PtPd6Au (Fm-3m)

PtPd6Au was derived from PtPd6Cu (Fm-3m) by replacing Cu by Au.

Method
The geometry is from r2SCAN (500 eV cutoff) under symmetry constraints. Values from the hybrid HSE06 follow a separate relaxation.

Computing times, on virtual CPUs of a shared AMD EPYC server
Method | k-points | One run
r2SCAN | 9×9×9 | 43 s on 1 CPU
r2SCAN+SOC | 9×9×9 | 81 s on 1 CPU
HSE06 | 7×7×7 | 37 s on 8 CPUs
One run is the wall time to compute the 8-atom cell from scratch, at fixed geometry with those k-points, plus any analysis of its bands, orbitals and charges, which differs between methods.

The resistivity is only the part that phonons cause in a perfect, ordered crystal, by the Boltzmann equation with harmonic phonons and no thermal expansion. In tests, half of 74 compounds measured 1.1 to 2 times r2SCAN's value, or 1.2 to 2.1 times PBEsol's, in part from their defects. A quarter measured more, carbides often several times as much, and a few about a third less than was computed. Spin-orbit coupling is left out, and can matter with Au or Pt: in tests with Ta, W, Re, Ir and Pt, leaving it out put the resistivity 4 to 36% low. HSE06 tends to make a metal's bands too wide and its moments too large, so a GGA is often nearer to measurement.

Structure
The crystal is cubic (Fm-3m). Its primitive cell in JSON:
{"lattice_angstrom": [[0.0, 3.9361, 3.9361], [3.9361, 0.0, 3.9361], [3.9361, 3.9361, 0.0]], "species": ["Au", "Pd", "Pd", "Pd", "Pd", "Pd", "Pd", "Pt"], "fractional": [[0.5, 0.5, 0.5], [0.5, 0.0, 0.0], [0.5, 0.0, 0.5], [0.0, 0.5, 0.5], [0.0, 0.5, 0.0], [0.5, 0.5, 0.0], [0.0, 0.0, 0.5], [0.0, 0.0, 0.0]]}

Stability
At 0 K, r2SCAN finds no imaginary vibration in a supercell of 64 atoms, though HSE06 finds it unstable against strain.

Properties
Formation energy (eV/atom): r2SCAN gives −0.041, HSE06 gives −0.028
Volume per atom (Å³): r2SCAN gives 15.25, HSE06 gives 15.22
Resistivity from phonons at 300 K (mean over directions), in μΩ cm: r2SCAN gives 11.1

It has no band gap in r2SCAN, and the states at the Fermi level are mainly Pd d. It has none in HSE06 either.